Crystal record: Tb2B (R-3m)

Tb2B was modelled from Y2C (R-3m) by replacing C by B, then replacing Y by Gd, then replacing Gd by Tb.

Our DFT code relaxed the cell in PBEsol, with our DFT code's soft PAW datasets, plane waves to 420 eV, Gaussian smearing of 0.1 eV. A copy was also relaxed with the hybrid HSE06 (our DFT code) and the machine-learned potential SevenNet-l3i5.

Computing times, on virtual CPUs of a shared AMD EPYC server
Method | k-points | One run
PBEsol (our DFT code) | 11×11×11 | 84 s on 1 CPU
r2SCAN (VASP) | 11×11×11 | not given
HSE06 (our DFT code) | 9×9×9 | 2 min on 16 CPUs
SevenNet-l3i5 | n/a | under 1 s on 1 CPU
One run is the wall time to compute the 3-atom cell from scratch, at fixed geometry with those k-points, plus any analysis of its bands, orbitals and charges, which differs between methods.

PBEsol: Without U the 4f levels lie too near the Fermi level. HSE06: An open 4f shell can settle in one of several states, which need not be the lowest. HSE06 tends to make a metal's bands too wide and its moments too large, so a GGA is often nearer to measurement. The density of states is a broadened average over interpolated bands, and can be 20% or more from the value at the Fermi level itself. Bulk Tb2B was computed with parallel spins. At its relaxed geometry under PBEsol, the lower of two antiparallel starts ends about 15 meV per magnetic atom higher, and no other order was tried.

Formation energy (eV/atom): PBEsol gives 0.062, SevenNet-l3i5 gives 0.047
Spin moment per atom (μB): PBEsol gives 4.38, HSE06 gives 4.66
Volume per atom (Å³): PBEsol gives 23.28, HSE06 gives 25.41, SevenNet-l3i5 gives 25.00
Bulk modulus (GPa): PBEsol gives 33, SevenNet-l3i5 gives 33
Density of states at E_F (states/eV per atom): PBEsol gives 4.56, HSE06 gives 0.58

It has no band gap in PBEsol, and the states at the Fermi level are mainly Tb f. It has none in HSE06 either. r2SCAN in the program VASP disagrees on the formation energy, giving −0.098 eV/atom. OFR2 in the program VASP has no result, as it failed a test of convergence.

At 0 K, PBEsol finds no imaginary vibration at the zone centre. In PBEsol it is unstable against its elements.

Trigonal, R-3m (No. 166, hexagonal axes), with a = 3.674 Å, c = 17.921 Å
B 3a (0, 0, 0)
Tb 6c (0, 0, 0.2558)